Relaxed structures: Hf2NbRh6Zn3

A uniaxial stress strained Hf2NbRh6Zn3 along [010]. Positive strain is tensile. The atoms and the rest of the lattice relaxed, so that the only stress is the imposed one.

Hf2NbRh6Zn3 (Immm), relaxed in r2SCAN:
{"group": "Immm", "cell": {"a": 4.393, "b": 6.195, "c": 13.171}, "sites": [["Hf", "4i", 0, 0, 0.3336], ["Nb", "2a", 0, 0, 0], ["Rh", "4h", 0, 0.2565, 0.5], ["Rh", "8l", 0, 0.2469, 0.1643], ["Zn", "2d", 0, 0.5, 0], ["Zn", "4j", 0, 0.5, 0.3318]]}

Hf2NbRh6Zn3 (Immm), relaxed in HSEsol:
{"group": "Immm", "cell": {"a": 4.352, "b": 6.146, "c": 13.051}, "sites": [["Hf", "4i", 0, 0, 0.3336], ["Nb", "2a", 0, 0, 0], ["Rh", "4h", 0, 0.2572, 0.5], ["Rh", "8l", 0, 0.2465, 0.1641], ["Zn", "2d", 0, 0.5, 0], ["Zn", "4j", 0, 0.5, 0.3319]]}

Hf2NbRh6Zn3 (Immm), -0.75% uniaxial strain along [010], relaxed in r2SCAN:
{"group": "Immm", "cell": {"a": 4.406, "b": 6.148, "c": 13.214}, "sites": [["Hf", "4i", 0, 0, 0.3335], ["Nb", "2a", 0, 0, 0], ["Rh", "4h", 0, 0.2563, 0.5], ["Rh", "8l", 0, 0.247, 0.1642], ["Zn", "2d", 0, 0.5, 0], ["Zn", "4j", 0, 0.5, 0.3318]]}

Hf2NbRh6Zn3 (Immm), -0.75% uniaxial strain along [010], relaxed in PBEsol:
{"group": "Immm", "cell": {"a": 4.387, "b": 6.114, "c": 13.154}, "sites": [["Hf", "4i", 0, 0, 0.3335], ["Nb", "2a", 0, 0, 0], ["Rh", "4h", 0, 0.2565, 0.5], ["Rh", "8l", 0, 0.2468, 0.1641], ["Zn", "2d", 0, 0.5, 0], ["Zn", "4j", 0, 0.5, 0.3317]]}

Hf2NbRh6Zn3 (Immm), -1.5% uniaxial strain along [010], relaxed in r2SCAN:
{"group": "Immm", "cell": {"a": 4.42, "b": 6.102, "c": 13.256}, "sites": [["Hf", "4i", 0, 0, 0.3334], ["Nb", "2a", 0, 0, 0], ["Rh", "4h", 0, 0.2561, 0.5], ["Rh", "8l", 0, 0.247, 0.1642], ["Zn", "2d", 0, 0.5, 0], ["Zn", "4j", 0, 0.5, 0.3318]]}

Hf2NbRh6Zn3 (Immm), -1.5% uniaxial strain along [010], relaxed in PBEsol:
{"group": "Immm", "cell": {"a": 4.4, "b": 6.068, "c": 13.196}, "sites": [["Hf", "4i", 0, 0, 0.3334], ["Nb", "2a", 0, 0, 0], ["Rh", "4h", 0, 0.2563, 0.5], ["Rh", "8l", 0, 0.2469, 0.1641], ["Zn", "2d", 0, 0.5, 0], ["Zn", "4j", 0, 0.5, 0.3317]]}

Hf2NbRh6Zn3 (Immm), -2.25% uniaxial strain along [010], relaxed in r2SCAN:
{"group": "Immm", "cell": {"a": 4.433, "b": 6.055, "c": 13.296}, "sites": [["Hf", "4i", 0, 0, 0.3334], ["Nb", "2a", 0, 0, 0], ["Rh", "4h", 0, 0.256, 0.5], ["Rh", "8l", 0, 0.2471, 0.1642], ["Zn", "2d", 0, 0.5, 0], ["Zn", "4j", 0, 0.5, 0.3318]]}

Hf2NbRh6Zn3 (Immm), -2.25% uniaxial strain along [010], relaxed in PBEsol:
{"group": "Immm", "cell": {"a": 4.414, "b": 6.021, "c": 13.237}, "sites": [["Hf", "4i", 0, 0, 0.3334], ["Nb", "2a", 0, 0, 0], ["Rh", "4h", 0, 0.2561, 0.5], ["Rh", "8l", 0, 0.247, 0.1641], ["Zn", "2d", 0, 0.5, 0], ["Zn", "4j", 0, 0.5, 0.3317]]}

Hf2NbRh6Zn3 (Immm), -2.25% uniaxial strain along [010], relaxed in HSEsol:
{"group": "Immm", "cell": {"a": 4.391, "b": 6.008, "c": 13.171}, "sites": [["Hf", "4i", 0, 0, 0.3334], ["Nb", "2a", 0, 0, 0], ["Rh", "4h", 0, 0.2566, 0.5], ["Rh", "8l", 0, 0.2468, 0.164], ["Zn", "2d", 0, 0.5, 0], ["Zn", "4j", 0, 0.5, 0.3318]]}

Hf2NbRh6Zn3 (Immm), -2.25% uniaxial strain along [010], relaxed in HSE06:
{"group": "Immm", "cell": {"a": 4.427, "b": 6.058, "c": 13.281}, "sites": [["Hf", "4i", 0, 0, 0.3334], ["Nb", "2a", 0, 0, 0], ["Rh", "4h", 0, 0.2568, 0.5], ["Rh", "8l", 0, 0.2467, 0.1639], ["Zn", "2d", 0, 0.5, 0], ["Zn", "4j", 0, 0.5, 0.3318]]}

Hf2NbRh6Zn3 (Immm), -2.25% uniaxial strain along [010], other dimensions held, relaxed in r2SCAN:
{"group": "Immm", "cell": {"a": 4.393, "b": 6.055, "c": 13.172}, "sites": [["Hf", "4i", 0, 0, 0.3334], ["Nb", "2a", 0, 0, 0], ["Rh", "4h", 0, 0.2558, 0.5], ["Rh", "8l", 0, 0.2472, 0.1643], ["Zn", "2d", 0, 0.5, 0], ["Zn", "4j", 0, 0.5, 0.3318]]}

Hf2NbRh6Zn3 (Immm), -2.25% uniaxial strain along [010], other dimensions held, relaxed in PBEsol:
{"group": "Immm", "cell": {"a": 4.373, "b": 6.021, "c": 13.111}, "sites": [["Hf", "4i", 0, 0, 0.3334], ["Nb", "2a", 0, 0, 0], ["Rh", "4h", 0, 0.256, 0.5], ["Rh", "8l", 0, 0.2471, 0.1642], ["Zn", "2d", 0, 0.5, 0], ["Zn", "4j", 0, 0.5, 0.3317]]}
